Relaxed structures: Ti2TaB6

In Ti2TaB6, one B atom in 18 was replaced by C, P or Ga. All runs used one cell of 27 atoms, in which the atoms and the lattice relaxed.

Ti2TaB6 (started in P6/mmm), relaxed in PBEsol:
{"group": "P-31m", "cell": {"a": 5.269, "c": 3.216}, "sites": [["B", "6k", 0, 0.3357, 0.4998], ["Ta", "1a", 0, 0, 0], ["Ti", "2c", "1/3", "2/3", 0]]}

Ti2TaB6 (started in P6/mmm), relaxed in r2SCAN+SOC:
{"group": "P-31m", "cell": {"a": 5.278, "c": 3.248}, "sites": [["B", "6k", 0, 0.3356, 0.4998], ["Ta", "1a", 0, 0, 0], ["Ti", "2c", "1/3", "2/3", 0]]}

Ti2TaB6 (P6/mmm), relaxed in HSE06:
{"group": "P6/mmm", "cell": {"a": 5.266, "c": 3.232}, "sites": [["B", "6k", 0, 0.3358, 0.5], ["Ta", "1a", 0, 0, 0], ["Ti", "2c", "1/3", "2/3", 0]]}

C substituting for B in Ti2TaB6 (P6/mmm), 1 in 18, relaxed in r2SCAN:
27
Lattice="-2.6263 4.5532 3.2566 -2.6263 -4.5532 3.2566 5.2524 0 3.2564" pbc="T T T"
B -0.873 -1.518 1.628
C 1.765 0 1.622
B -0.873 1.518 1.628
Ti -2.622 -1.522 3.258
Ti 2.625 -1.515 3.265
Ta -0.001 0 3.27
Ti -2.622 1.522 3.258
Ti 2.625 1.515 3.265
B -1.721 -3.061 4.88
B 1.732 -3.028 4.885
B -0.878 -1.54 4.886
B 0.881 -1.529 4.893
B -3.49 0 4.877
B -1.764 0 4.882
B 1.762 0 4.897
B 3.49 0 4.891
B -0.878 1.54 4.886
B 0.881 1.529 4.893
B 1.732 3.028 4.885
B -1.721 3.061 4.88
Ti -2.624 -1.522 6.504
Ta -0.006 0 6.515
Ti -2.624 1.522 6.504
B 0.883 -1.528 8.138
B -1.811 0 8.138
B 0.883 1.528 8.138
Ta -0.008 0 9.755

C substituting for B in Ti2TaB6 (P6/mmm), 1 in 18, relaxed in PBEsol:
27
Lattice="-2.6208 4.544 3.2242 -2.6208 -4.544 3.2242 5.2413 0 3.224" pbc="T T T"
B -0.871 -1.517 1.612
C 1.761 0 1.606
B -0.871 1.517 1.612
Ti -2.617 -1.519 3.225
Ti 2.618 -1.51 3.229
Ta 0.002 0 3.233
Ti -2.617 1.519 3.225
Ti 2.618 1.51 3.229
B -1.717 -3.053 4.833
B 1.729 -3.022 4.836
B -0.877 -1.536 4.836
B 0.879 -1.526 4.844
B -3.482 0 4.826
B -1.76 0 4.833
B 1.759 0 4.849
B 3.482 0 4.843
B -0.877 1.536 4.836
B 0.879 1.526 4.844
B 1.729 3.022 4.836
B -1.717 3.053 4.833
Ti -2.62 -1.516 6.442
Ti -2.62 1.516 6.442
Ta -0.006 0 6.45
B 0.881 -1.525 8.057
B -1.807 0 8.058
B 0.881 1.525 8.057
Ta -0.005 0 9.662

C substituting for B in Ti2TaB6 (P6/mmm), 1 in 18, relaxed in r2SCAN+SOC:
27
Lattice="-2.6263 4.5529 3.2555 -2.6263 -4.5529 3.2555 5.2523 0 3.2553" pbc="T T T"
B -0.872 -1.518 1.628
C 1.766 0 1.621
B -0.872 1.518 1.628
Ti -2.622 -1.522 3.256
Ti 2.625 -1.515 3.264
Ta -0.001 0 3.268
Ti -2.622 1.522 3.256
Ti 2.625 1.515 3.264
B -1.721 -3.061 4.879
B 1.732 -3.028 4.883
B -0.878 -1.54 4.884
B 0.881 -1.529 4.891
B -3.49 0 4.875
B -1.764 0 4.88
B 1.762 0 4.895
B 3.49 0 4.889
B -0.878 1.54 4.884
B 0.881 1.529 4.891
B 1.732 3.028 4.883
B -1.721 3.061 4.879
Ti -2.624 -1.521 6.502
Ta -0.006 0 6.513
Ti -2.624 1.521 6.502
B 0.883 -1.528 8.135
B -1.81 0 8.135
B 0.883 1.528 8.135
Ta -0.008 0 9.751

C substituting for B in Ti2TaB6 (P6/mmm), 1 in 18, relaxed in HSE06:
27
Lattice="-2.6199 4.5426 3.2365 -2.6199 -4.5426 3.2365 5.2397 0 3.2363" pbc="T T T"
B -0.871 -1.516 1.619
C 1.761 0 1.611
B -0.871 1.516 1.619
Ti -2.616 -1.518 3.238
Ti 2.618 -1.51 3.242
Ta 0.002 0 3.246
Ti -2.616 1.518 3.238
Ti 2.618 1.51 3.242
B -1.716 -3.052 4.85
B -3.481 0 4.846
B -1.716 3.052 4.85
B 1.728 -3.021 4.855
B -0.877 -1.536 4.855
B 0.879 -1.526 4.863
B -1.76 0 4.851
B 1.759 0 4.867
B 3.481 0 4.861
B -0.877 1.536 4.855
B 0.879 1.526 4.863
B 1.728 3.021 4.855
Ti -2.619 -1.516 6.466
Ta -0.006 0 6.475
Ti -2.619 1.516 6.466
B 0.882 -1.525 8.088
B -1.808 0 8.088
B 0.882 1.525 8.088
Ta -0.006 0 9.697

P substituting for B in Ti2TaB6 (P6/mmm), 1 in 18, relaxed in r2SCAN:
27
Lattice="-2.6753 4.6244 3.2653 -2.6753 -4.6244 3.2653 5.3506 0 3.2653" pbc="T T T"
B -0.922 -1.558 1.635
P 1.813 0 1.636
B -0.922 1.558 1.635
Ti 0.011 -3.062 3.252
Ta -0.038 0 3.287
Ta 5.327 0 3.254
Ti 0.011 3.062 3.252
B 1.799 -3.055 4.898
B -1.844 -2.97 4.895
B -0.896 -1.529 4.901
B 0.901 -1.546 4.897
B -3.557 0 4.886
B -1.802 0 4.898
B 1.795 0 4.91
B 3.546 0 4.899
B -0.896 1.529 4.901
B 0.901 1.546 4.897
B -1.844 2.97 4.895
B 1.799 3.055 4.898
Ti 0.016 -3.054 6.55
Ti 2.668 -1.533 6.526
Ta 0.016 0 6.522
Ti 2.668 1.533 6.526
Ti 0.016 3.054 6.55
B 0.899 -1.548 8.161
B -1.662 0 8.155
B 0.899 1.548 8.161

P substituting for B in Ti2TaB6 (P6/mmm), 1 in 18, relaxed in PBEsol:
27
Lattice="-2.6703 4.6141 3.2327 -2.6703 -4.6141 3.2327 5.3405 0 3.2325" pbc="T T T"
B -0.921 -1.554 1.619
P 1.813 0 1.621
B -0.921 1.554 1.619
Ti 0.01 -3.056 3.221
Ta 5.317 0 3.222
Ti 0.01 3.056 3.221
Ta -0.039 0 3.253
B -1.842 -2.963 4.846
B 1.795 -3.047 4.849
B 0.899 -1.543 4.848
B -3.55 0 4.839
B -1.799 0 4.85
B 3.538 0 4.849
B 0.899 1.543 4.848
B -1.842 2.963 4.846
B 1.795 3.047 4.849
B -0.894 -1.526 4.852
B 1.791 0 4.858
B -0.894 1.526 4.852
Ti 0.016 -3.048 6.483
Ti 2.662 -1.529 6.461
Ta 0.017 0 6.457
Ti 2.662 1.529 6.461
Ti 0.016 3.048 6.483
B 0.898 -1.545 8.08
B -1.658 0 8.072
B 0.898 1.545 8.08

P substituting for B in Ti2TaB6 (P6/mmm), 1 in 18, relaxed in r2SCAN+SOC:
27
Lattice="-2.675 4.624 3.2644 -2.675 -4.624 3.2644 5.35 0 3.2644" pbc="T T T"
B -0.921 -1.558 1.635
P 1.813 0 1.635
B -0.921 1.558 1.635
Ti 0.011 -3.062 3.251
Ta -0.038 0 3.286
Ta 5.326 0 3.253
Ti 0.011 3.062 3.251
B 1.799 -3.055 4.897
B -1.844 -2.97 4.894
B -0.896 -1.529 4.9
B 0.901 -1.545 4.896
B -3.557 0 4.885
B -1.801 0 4.897
B 1.794 0 4.908
B 3.546 0 4.897
B -0.896 1.529 4.9
B 0.901 1.545 4.896
B -1.844 2.97 4.894
B 1.799 3.055 4.897
Ti 0.016 -3.054 6.548
Ti 2.668 -1.533 6.524
Ta 0.016 0 6.52
Ti 2.668 1.533 6.524
Ti 0.016 3.054 6.548
B 0.899 -1.548 8.159
B -1.662 0 8.153
B 0.899 1.548 8.159

P substituting for B in Ti2TaB6 (P6/mmm), 1 in 18, relaxed in HSE06:
27
Lattice="-2.6692 4.6129 3.2454 -2.6692 -4.6129 3.2454 5.3386 0 3.2454" pbc="T T T"
B -0.921 -1.555 1.625
P 1.811 0 1.624
B -0.921 1.555 1.625
Ti 0.011 -3.055 3.233
Ta 5.315 0 3.236
Ti 0.011 3.055 3.233
Ta -0.037 0 3.265
B -1.841 -2.961 4.867
B 1.795 -3.046 4.869
B -0.894 -1.526 4.872
B 0.9 -1.542 4.867
B -3.548 0 4.856
B -1.798 0 4.867
B 1.792 0 4.881
B 3.536 0 4.869
B -0.894 1.526 4.872
B 0.9 1.542 4.867
B -1.841 2.961 4.867
B 1.795 3.046 4.869
Ti 0.015 -3.047 6.508
Ti 2.662 -1.529 6.486
Ta 0.016 0 6.482
Ti 2.662 1.529 6.486
Ti 0.015 3.047 6.508
B 0.898 -1.546 8.11
B -1.659 0 8.105
B 0.898 1.546 8.11

Ga substituting for B in Ti2TaB6 (P6/mmm), 1 in 18, relaxed in r2SCAN:
27
Lattice="-2.6925 4.6452 3.2789 -2.6925 -4.6452 3.2789 5.3842 0 3.2782" pbc="T T T"
B -0.929 -1.569 1.642
B -0.929 1.569 1.642
Ga 1.839 0 1.659
Ta -0.07 0 3.326
B 1.814 -3.072 4.918
B -1.887 -2.954 4.907
B 0.903 -1.557 4.91
B -0.908 -1.539 4.921
B -3.581 0 4.928
B -1.814 0 4.927
B 1.804 0 4.903
B 3.57 0 4.912
B -0.908 1.539 4.921
B 0.903 1.557 4.91
B -1.887 2.954 4.907
B 1.814 3.072 4.918
Ti -2.672 -1.592 6.513
Ti 2.68 -1.535 6.548
Ta 0.022 0 6.541
Ti 2.68 1.535 6.548
Ti -2.672 1.592 6.513
Ti 0.035 -3.035 6.615
Ti 0.035 3.035 6.615
B 0.903 -1.556 8.204
B -1.617 0 8.178
B 0.903 1.556 8.204
Ta -0.043 0 9.809

Ga substituting for B in Ti2TaB6 (P6/mmm), 1 in 18, relaxed in PBEsol:
27
Lattice="-2.6875 4.6354 3.2452 -2.6875 -4.6354 3.2452 5.3742 0 3.2446" pbc="T T T"
B -0.929 -1.565 1.625
Ga 1.838 0 1.643
B -0.929 1.565 1.625
Ta 5.331 0 3.221
Ta -0.072 0 3.288
B 1.801 0 4.848
B 1.81 -3.064 4.867
B -1.884 -2.949 4.856
B 0.902 -1.553 4.858
B -0.905 -1.537 4.871
B -3.574 0 4.882
B -1.811 0 4.879
B 3.562 0 4.861
B -0.905 1.537 4.871
B 0.902 1.553 4.858
B -1.884 2.949 4.856
B 1.81 3.064 4.867
Ti -2.666 -1.589 6.449
Ti -2.666 1.589 6.449
Ti 0.035 -3.028 6.544
Ti 2.674 -1.531 6.482
Ta 0.023 0 6.475
Ti 2.674 1.531 6.482
Ti 0.035 3.028 6.544
B 0.902 -1.552 8.121
B -1.615 0 8.092
B 0.902 1.552 8.121

Ga substituting for B in Ti2TaB6 (P6/mmm), 1 in 18, relaxed in r2SCAN+SOC:
27
Lattice="-2.6921 4.6448 3.2783 -2.6921 -4.6448 3.2783 5.3835 0 3.2776" pbc="T T T"
B -0.929 -1.569 1.642
B -0.929 1.569 1.642
Ga 1.839 0 1.659
Ta -0.07 0 3.326
B 1.814 -3.072 4.917
B -1.887 -2.953 4.906
B 0.903 -1.556 4.909
B -0.908 -1.539 4.92
B -3.581 0 4.927
B -1.814 0 4.927
B 1.804 0 4.902
B 3.57 0 4.911
B -0.908 1.539 4.92
B 0.903 1.556 4.909
B -1.887 2.953 4.906
B 1.814 3.072 4.917
Ti -2.672 -1.591 6.512
Ti 2.679 -1.534 6.547
Ta 0.022 0 6.54
Ti 2.679 1.534 6.547
Ti -2.672 1.591 6.512
Ti 0.035 -3.035 6.614
Ti 0.035 3.035 6.614
B 0.903 -1.555 8.202
B -1.617 0 8.176
B 0.903 1.555 8.202
Ta -0.043 0 9.807

Ga substituting for B in Ti2TaB6 (P6/mmm), 1 in 18, relaxed in HSE06:
27
Lattice="-2.6868 4.6348 3.2611 -2.6868 -4.6348 3.2611 5.3731 0 3.2606" pbc="T T T"
B -0.929 -1.566 1.633
Ga 1.837 0 1.65
B -0.929 1.566 1.633
Ta 5.33 0 3.234
Ta -0.071 0 3.306
B 1.811 -3.064 4.892
B -1.885 -2.945 4.881
B 0.902 -1.554 4.883
B -0.906 -1.537 4.895
B -3.573 0 4.902
B -1.81 0 4.901
B 1.802 0 4.877
B 3.561 0 4.885
B -0.906 1.537 4.895
B 0.902 1.554 4.883
B -1.885 2.945 4.881
B 1.811 3.064 4.892
Ti -2.665 -1.59 6.477
Ti 2.675 -1.532 6.513
Ta 0.021 0 6.506
Ti 2.675 1.532 6.513
Ti -2.665 1.59 6.477
Ti 0.036 -3.028 6.581
Ti 0.036 3.028 6.581
B -1.612 0 8.134
B 0.902 -1.554 8.159
B 0.902 1.554 8.159
